Relaxed structures: Sb2S3

Shear strain was applied to Sb2S3 between [001] and [010]. The strain is the decrease of the right angle between them, in hundredths of a radian. Only the atoms relaxed in the strained cells.

Sb2S3 (Pnma), +0.75% shear strain between [001] and [010], relaxed in HSE06+D3 (VASP):
{"group": "P2_1/c", "cell": {"a": 3.812, "b": 11.544, "c": 11.797, "beta": 108.42}, "sites": [["S", "4e", 0.1299, 0.048, 0.3776], ["S", "4e", 0.184, 0.1247, 0.9388], ["S", "4e", 0.4358, 0.2032, 0.6883], ["Sb", "4e", 0.2156, 0.6457, 0.9663], ["Sb", "4e", 0.4262, 0.532, 0.6743]]}

Sb2S3 (Pnma), +0.75% shear strain between [001] and [010], relaxed in rev-vdW-DF2 (VASP):
{"group": "P2_1/c", "cell": {"a": 3.87, "b": 11.339, "c": 11.672, "beta": 108.93}, "sites": [["S", "4e", 0.1251, 0.0501, 0.3732], ["S", "4e", 0.1872, 0.1249, 0.9414], ["S", "4e", 0.4408, 0.21, 0.6934], ["Sb", "4e", 0.2148, 0.6525, 0.965], ["Sb", "4e", 0.4248, 0.5229, 0.6733]]}

Sb2S3 (Pnma), +0.75% shear strain between [001] and [010], relaxed in r2SCAN+D3(BJ) (VASP):
{"group": "P2_1/c", "cell": {"a": 3.835, "b": 11.437, "c": 11.769, "beta": 108.59}, "sites": [["S", "4e", 0.129, 0.0496, 0.3768], ["S", "4e", 0.1849, 0.1241, 0.9393], ["S", "4e", 0.4382, 0.2053, 0.6909], ["Sb", "4e", 0.2154, 0.6481, 0.9654], ["Sb", "4e", 0.4254, 0.5282, 0.6736]]}

Sb2S3 (Pnma), +1.5% shear strain between [001] and [010], relaxed in HSE06+D3 (VASP):
{"group": "P2_1/c", "cell": {"a": 3.812, "b": 11.544, "c": 11.77, "beta": 108.03}, "sites": [["S", "4e", 0.132, 0.048, 0.3776], ["S", "4e", 0.1793, 0.1248, 0.9388], ["S", "4e", 0.4332, 0.2032, 0.6885], ["Sb", "4e", 0.215, 0.6458, 0.9663], ["Sb", "4e", 0.4288, 0.5321, 0.6744]]}

Sb2S3 (Pnma), +1.5% shear strain between [001] and [010], relaxed in rev-vdW-DF2 (VASP):
{"group": "P2_1/c", "cell": {"a": 3.87, "b": 11.339, "c": 11.645, "beta": 108.55}, "sites": [["S", "4e", 0.127, 0.0501, 0.3732], ["S", "4e", 0.1829, 0.125, 0.9414], ["S", "4e", 0.4382, 0.21, 0.6934], ["Sb", "4e", 0.2145, 0.6525, 0.965], ["Sb", "4e", 0.4263, 0.5229, 0.6732]]}

Sb2S3 (Pnma), +1.5% shear strain between [001] and [010], relaxed in r2SCAN+D3(BJ) (VASP):
{"group": "P2_1/c", "cell": {"a": 3.835, "b": 11.437, "c": 11.742, "beta": 108.2}, "sites": [["S", "4e", 0.1312, 0.0496, 0.3768], ["S", "4e", 0.1806, 0.1242, 0.9393], ["S", "4e", 0.4355, 0.2053, 0.6909], ["Sb", "4e", 0.2153, 0.6481, 0.9655], ["Sb", "4e", 0.427, 0.5283, 0.6735]]}

Sb2S3 (Pnma), +2.25% shear strain between [001] and [010], relaxed in HSE06+D3 (VASP):
{"group": "P2_1/c", "cell": {"a": 3.812, "b": 11.544, "c": 11.743, "beta": 107.65}, "sites": [["S", "4e", 0.1341, 0.048, 0.3776], ["S", "4e", 0.1746, 0.125, 0.9389], ["S", "4e", 0.4305, 0.2033, 0.6884], ["Sb", "4e", 0.2143, 0.6458, 0.9663], ["Sb", "4e", 0.431, 0.5322, 0.6744]]}

Sb2S3 (Pnma), +2.25% shear strain between [001] and [010], relaxed in rev-vdW-DF2 (VASP):
{"group": "P2_1/c", "cell": {"a": 3.87, "b": 11.339, "c": 11.617, "beta": 108.17}, "sites": [["S", "4e", 0.1288, 0.0501, 0.3731], ["S", "4e", 0.1787, 0.1251, 0.9415], ["S", "4e", 0.4355, 0.21, 0.6934], ["Sb", "4e", 0.2144, 0.6525, 0.965], ["Sb", "4e", 0.4279, 0.523, 0.6732]]}

Sb2S3 (Pnma), +2.25% shear strain between [001] and [010], relaxed in r2SCAN+D3(BJ) (VASP):
{"group": "P2_1/c", "cell": {"a": 3.835, "b": 11.437, "c": 11.715, "beta": 107.82}, "sites": [["S", "4e", 0.1334, 0.0496, 0.3768], ["S", "4e", 0.1762, 0.1243, 0.9393], ["S", "4e", 0.4328, 0.2054, 0.6909], ["Sb", "4e", 0.2154, 0.6481, 0.9655], ["Sb", "4e", 0.4288, 0.5284, 0.6735]]}
